Relaxed structures: TiCo

In TiCo, every Ti atom was replaced by Al or Mn. Each began in the structure of TiCo, and the atoms and the lattice relaxed within its symmetry.

TiCo (Pnma), relaxed in r2SCAN (our DFT code):
{"group": "Pnma", "cell": {"a": 5.223, "b": 4.09, "c": 4.863}, "sites": [["Co", "4c", 0.062, 0.25, 0.6562], ["Ti", "4c", 0.1626, 0.25, 0.1318]]}

TiCo (Pnma), relaxed in BEEF-vdW (VASP):
{"group": "Pnma", "cell": {"a": 5.298, "b": 4.111, "c": 4.905}, "sites": [["Co", "4c", 0.0591, 0.25, 0.6573], ["Ti", "4c", 0.1643, 0.25, 0.1333]]}

TiCo (Pnma), relaxed in HSE06 (our DFT code):
{"group": "Pnma", "cell": {"a": 5.392, "b": 4.1, "c": 4.67}, "sites": [["Co", "4c", 0.0467, 0.25, 0.6696], ["Ti", "4c", 0.174, 0.25, 0.1334]]}

TiCo (Pnma), relaxed in HISS (our DFT code) (doubtful: it relaxed to a cell whose proportions differ from the given one's by over 8%):
{"group": "Pnma", "cell": {"a": 5.417, "b": 4.108, "c": 4.58}, "sites": [["Co", "4c", 0.0452, 0.25, 0.674], ["Ti", "4c", 0.1761, 0.25, 0.1366]]}

AlCo (Pnma), unstable to distortion according to a learned potential, relaxed in r2SCAN (our DFT code):
{"group": "Pnma", "cell": {"a": 4.699, "b": 4.049, "c": 4.916}, "sites": [["Al", "4c", 0.1185, 0.25, 0.1259], ["Co", "4c", 0.0915, 0.25, 0.6321]]}

AlCo (Pnma), unstable to distortion according to a learned potential, relaxed in BEEF-vdW (VASP):
{"group": "Pnma", "cell": {"a": 4.763, "b": 4.089, "c": 4.968}, "sites": [["Al", "4c", 0.1181, 0.25, 0.1263], ["Co", "4c", 0.0922, 0.25, 0.6323]]}

AlCo (Pnma), unstable to distortion according to a learned potential, relaxed in HSE06 (our DFT code):
{"group": "Pnma", "cell": {"a": 4.759, "b": 4.009, "c": 4.841}, "sites": [["Al", "4c", 0.1237, 0.25, 0.1266], ["Co", "4c", 0.0974, 0.25, 0.6344]]}

AlCo (Pnma), unstable to distortion according to a learned potential, relaxed in HISS (our DFT code):
{"group": "Pnma", "cell": {"a": 4.799, "b": 3.978, "c": 4.756}, "sites": [["Al", "4c", 0.1162, 0.25, 0.1288], ["Co", "4c", 0.1187, 0.25, 0.6339]]}

MnCo (Pnma), relaxed in BEEF-vdW (VASP):
{"group": "Pnma", "cell": {"a": 4.262, "b": 3.933, "c": 4.999}, "sites": [["Co", "4c", 0.0791, 0.25, 0.6252], ["Mn", "4c", 0.0773, 0.25, 0.1247]]}

MnCo (Pnma), relaxed in HISS (our DFT code):
{"group": "Pnma", "cell": {"a": 4.083, "b": 3.853, "c": 4.939}, "sites": [["Co", "4c", 0.0688, 0.25, 0.6268], ["Mn", "4c", 0.0711, 0.25, 0.1217]]}

AlCo (Pnma), held on the lattice of TiCo, relaxed in r2SCAN (our DFT code):
{"group": "Pnma", "cell": {"a": 5.221, "b": 4.09, "c": 4.864}, "sites": [["Al", "4c", 0.147, 0.25, 0.1313], ["Co", "4c", 0.0643, 0.25, 0.6389]]}

AlCo (Pnma), held on the lattice of TiCo, relaxed in PBEsol (our DFT code):
{"group": "Pnma", "cell": {"a": 5.204, "b": 4.059, "c": 4.84}, "sites": [["Al", "4c", 0.1502, 0.25, 0.133], ["Co", "4c", 0.0603, 0.25, 0.6405]]}

AlCo (Pnma), held on the lattice of TiCo, relaxed in BEEF-vdW (VASP):
{"group": "Pnma", "cell": {"a": 5.296, "b": 4.111, "c": 4.906}, "sites": [["Al", "4c", 0.1498, 0.25, 0.1336], ["Co", "4c", 0.0622, 0.25, 0.6416]]}
